Computed properties of ScTi5Fe4Cu2 (I4/mmm)

ScTi5Fe4Cu2 was modelled from Zr3Fe2Cu (P4/mmm) by replacing 83.3% of the Zr by Ti in an ordered pattern, then replacing Zr by Sc.

Method
r2SCAN: meta-GGA DFT (VASP), gave the structure
PBEsol: plane-wave DFT (GPAW), relaxed for itself
MACE-MPA-0: machine-learned potential, relaxed for itself

Computing times, on virtual CPUs of a shared Intel Xeon server
Method | k-points | One run
r2SCAN (VASP) | 8×8×8 | not given
r2SCAN (GPAW) | 8×8×8 | 29 min on 8 CPUs
PBEsol (GPAW) | 8×8×8 | 8.3 min on 8 CPUs
TM (VASP) | 8×8×8 | not given
MACE-MPA-0 | n/a | under 1 s on 1 CPU
One run is the wall time to compute the 12-atom cell from scratch, at fixed geometry with those k-points, plus any analysis of its bands, orbitals and charges, which differs between methods.

The properties listed below are for a state with no moment on Fe. The density of states is a broadened average over interpolated bands, and can be 20% or more from the value at the Fermi level itself. A review of the runs doubts the density of states, as the average over energy may be far from the value at the Fermi level itself, and can even change the other way.

Properties
Formation energy (eV/atom): r2SCAN gives −0.112, PBEsol gives −0.280, MACE-MPA-0 gives −0.242
Volume per atom (Å³): r2SCAN gives 13.61, PBEsol gives 13.34, MACE-MPA-0 gives 13.74
Bulk modulus (GPa): MACE-MPA-0 gives 139
Density of states within 0.4 eV of E_F (states/eV per atom): r2SCAN gives 0.66, PBEsol gives 0.76

It has no band gap in r2SCAN, and the states at the Fermi level are mainly Ti d and Fe d.

Stability
At 0 K, MACE-MPA-0 finds no imaginary vibration in a supercell of 48 atoms.

Structure
data_ScTi5Fe4Cu2
_symmetry_space_group_name_H-M 'I4/mmm'
_symmetry_Int_Tables_number 139
_cell_length_a 4.218
_cell_length_b 4.218
_cell_length_c 18.363
_cell_angle_alpha 90
_cell_angle_beta 90
_cell_angle_gamma 90
loop_
_atom_site_label
_atom_site_fract_x
_atom_site_fract_y
_atom_site_fract_z
Fe1 0 0.5 0.0865
Cu1 0 0.5 0.25
Ti1 0 0 0
Sc1 0 0 0.5
Ti2 0 0 0.1608
Ti3 0 0 0.3378